Relaxed structures: Sc2HfGa5

In Sc2HfGa5, every Sc atom was replaced by Ti, Y or Zr. Each began in the structure of Sc2HfGa5, and the atoms and the lattice relaxed within its symmetry.

Sc2HfGa5 (I4mm), relaxed in LDA (GPAW):
{"group": "I4mm", "cell": {"a": 6.207, "c": 7.055}, "sites": [["Ga", "2a", 0, 0, 0.5221], ["Ga", "8c", 0.2113, 0.2113, 0.2387], ["Hf", "2a", 0, 0, 0.9034], ["Sc", "4b", 0, 0.5, 0.0006]]}

Ti2HfGa5 (I4mm), unstable to distortion according to a learned potential, relaxed in LDA (GPAW):
{"group": "I4mm", "cell": {"a": 6.015, "c": 6.92}, "sites": [["Ga", "2a", 0, 0, 0.5225], ["Ga", "8c", 0.2156, 0.2156, 0.2382], ["Hf", "2a", 0, 0, 0.9196], ["Ti", "4b", 0, 0.5, 0.4933]]}

Ti2HfGa5 (I4mm), unstable to distortion according to a learned potential, relaxed in r2SCAN (our DFT code):
{"group": "I4mm", "cell": {"a": 6.106, "c": 7.009}, "sites": [["Ga", "2a", 0, 0, 0.521], ["Ga", "8c", 0.213, 0.213, 0.2394], ["Hf", "2a", 0, 0, 0.9155], ["Ti", "4b", 0, 0.5, 0.4938]]}

Y2HfGa5 (I4mm), relaxed in LDA (GPAW):
{"group": "I4mm", "cell": {"a": 6.379, "c": 7.361}, "sites": [["Ga", "2a", 0, 0, 0.5182], ["Ga", "8c", 0.2066, 0.2066, 0.2426], ["Hf", "2a", 0, 0, 0.8859], ["Y", "4b", 0, 0.5, 0.0036]]}

Y2HfGa5 (I4mm), relaxed in r2SCAN (our DFT code):
{"group": "I4mm", "cell": {"a": 6.512, "c": 7.486}, "sites": [["Ga", "2a", 0, 0, 0.513], ["Ga", "8c", 0.2036, 0.2036, 0.2449], ["Hf", "2a", 0, 0, 0.8769], ["Y", "4b", 0, 0.5, 0.0061]]}

Zr2HfGa5 (I4mm), relaxed in LDA (GPAW):
{"group": "I4mm", "cell": {"a": 6.163, "c": 7.135}, "sites": [["Ga", "2a", 0, 0, 0.52], ["Ga", "8c", 0.2114, 0.2114, 0.2405], ["Hf", "2a", 0, 0, 0.9086], ["Zr", "4b", 0, 0.5, 0.4954]]}

Zr2HfGa5 (I4mm), relaxed in r2SCAN (our DFT code):
{"group": "I4mm", "cell": {"a": 6.271, "c": 7.221}, "sites": [["Ga", "2a", 0, 0, 0.5171], ["Ga", "8c", 0.2084, 0.2084, 0.2421], ["Hf", "2a", 0, 0, 0.9029], ["Zr", "4b", 0, 0.5, 0.4966]]}

Ti2HfGa5 (I4mm), held on the lattice of Sc2HfGa5, relaxed in PBEsol (our DFT code):
{"group": "I4mm", "cell": {"a": 6.274, "c": 7.107}, "sites": [["Ga", "2a", 0, 0, 0.5218], ["Ga", "8c", 0.2136, 0.2136, 0.2394], ["Hf", "2a", 0, 0, 0.9154], ["Ti", "4b", 0, 0.5, 0.4933]]}

Ti2HfGa5 (I4mm), held on the lattice of Sc2HfGa5, relaxed in LDA (GPAW):
{"group": "I4mm", "cell": {"a": 6.207, "c": 7.056}, "sites": [["Ga", "2a", 0, 0, 0.5225], ["Ga", "8c", 0.2145, 0.2145, 0.2389], ["Hf", "2a", 0, 0, 0.9165], ["Ti", "4b", 0, 0.5, 0.4934]]}

Ti2HfGa5 (I4mm), held on the lattice of Sc2HfGa5, relaxed in r2SCAN (our DFT code):
{"group": "I4mm", "cell": {"a": 6.327, "c": 7.145}, "sites": [["Ga", "2a", 0, 0, 0.5206], ["Ga", "8c", 0.2116, 0.2116, 0.2405], ["Hf", "2a", 0, 0, 0.9116], ["Ti", "4b", 0, 0.5, 0.4937]]}
